Crystal record: Cs3AuC4N4 (R3c)

Cs3AuC4N4 was modelled from K3CuC4N4 (R3c) by replacing Cu by Au, then replacing K by Cs.

Method
The geometry is from r2SCAN (our DFT code, 500 eV cutoff) under symmetry constraints. Single-point runs followed with G0W0@r2SCAN (VASP). Values from PBEsol (our DFT code) follow a separate relaxation.

Computing times, on virtual CPUs of a shared AMD EPYC server
Method | k-points | One run
r2SCAN (our DFT code) | 3×3×3 | 94 s on 1 CPU
PBEsol (our DFT code) | 3×3×3 | 49 s on 1 CPU
r2SCAN+SOC (our DFT code) | 3×3×3 | 60 s on 4 CPUs
r2SCAN0 (our DFT code) | 2×2×2 | 92 s on 2 CPUs
HSE06 (our DFT code) | 2×2×2 | 77 s on 2 CPUs
G0W0@r2SCAN (VASP) | 2×2×2 | not given
evGW@r2SCAN (VASP) | 1×1×1 | not given
One run is the wall time to compute the 24-atom cell from scratch, at fixed geometry with those k-points, plus any analysis of its bands, orbitals and charges, which differs between methods. Semilocal runs correct the energies, forces and stresses of r2SCAN0 (our DFT code) and HSE06 (our DFT code) for a coarse k-mesh, and a single run's time leaves them out.

The G0W0@r2SCAN gap is rough, as its basis and k-mesh aren't fully converged. The formation energy's elemental references include diamond-cubic C.

Properties
Property | r2SCAN | G0W0@r2SCAN | PBEsol
Band gap (eV) | 4.47 | 6.34 | 4.21
Formation energy (eV/atom) | −0.283 | n/a | −0.150
Volume per atom (Å³) | 25.37 | n/a | 24.77
Bulk modulus (GPa) | n/a | n/a | 11

evGW@r2SCAN tends to overestimate gaps. The self-consistent evGW@r2SCAN in the program VASP gives a band gap of 7.05 eV.

Stability
At 0 K, r2SCAN finds a vibration that is very soft or unstable, though the hybrid HSE06 in our DFT code finds no imaginary vibration at the zone centre.

Structure
{"space_group": "R3c (No. 161, hexagonal axes)", "abc_angstrom": [10.426, 10.426, 19.402], "angles": [90, 90, 120], "sites": [["C", "6a", 0, 0, 0.1693], ["C", "18b", 0.187, 0.1935, 0.0224], ["N", "6a", 0, 0, 0.2297], ["N", "18b", 0.0255, 0.3814, 0.1712], ["Cs", "18b", 0.0287, 0.4116, 0.0063], ["Au", "6a", 0, 0, 0.06]]}